Relaxed structures: ZnGeAs2

One point defect at a time was put into ZnGeAs2: Ge vacancy; O interstitial. The perfect cell has 32 atoms. Its lattice was held, and the atoms relaxed.

A neutral Ge vacancy in ZnGeAs2 (I-42d), 32-atom cell, relaxed in PBE (VASP):
{"group": "I-4", "cell": {"a": 8.14, "c": 22.737}, "sites": [["As", "8g", 0.0001, 0.7738, 0.9439], ["As", "8g", 0.0012, 0.7508, 0.187], ["As", "8g", 0.0014, 0.2521, 0.4378], ["As", "8g", 0.002, 0.2511, 0.6861], ["Ge", "2b", 0, 0, 0.5], ["Ge", "2c", 0, 0.5, 0.25], ["Ge", "2d", 0, 0.5, 0.75], ["Ge", "8g", 0.24, 0.2503, 0.878], ["Zn", "4e", 0, 0, 0.2508], ["Zn", "4f", 0, 0.5, 0.5042], ["Zn", "8g", 0.2428, 0.7522, 0.8779]]}

A neutral O interstitial in ZnGeAs2 (I-42d), 32-atom cell, relaxed in PBE (VASP):
33
Lattice="5.7558 5.7558 0 -5.7558 5.7558 0 5.7558 0 11.3687" pbc="T T T"
Ge 2.695 8.499 0.238
As 1.361 4.257 1.337
As -1.469 7.136 1.326
As 4.192 7.023 1.496
As 1.276 10.077 1.451
Zn -0.064 2.797 2.741
Ge -2.91 5.709 2.77
Zn -0.106 8.564 2.834
Ge 2.795 5.584 2.863
As 1.414 1.412 4.18
As -1.446 4.28 4.157
As 1.405 7.129 4.198
As 4.253 4.216 4.298
Ge -0.047 5.723 5.604
Ge 5.747 5.714 5.599
Zn 2.905 8.571 5.553
Zn 2.813 2.791 5.691
As 7.271 4.305 6.946
As 1.375 4.29 7.031
As 4.309 7.15 7.033
As 4.332 1.414 7.056
Ge 5.813 2.924 8.362
Zn 8.656 5.721 8.444
Zn 2.752 5.769 8.434
Ge 5.707 8.634 8.459
As 4.57 4.617 9.645
As 7.3 7.304 9.814
As 1.353 7.198 9.889
As 4.264 10.028 9.9
O 4.202 3.606 11.12
Zn 11.413 5.754 11.307
Zn 5.929 5.904 11.258
Ge 2.831 8.589 11.313
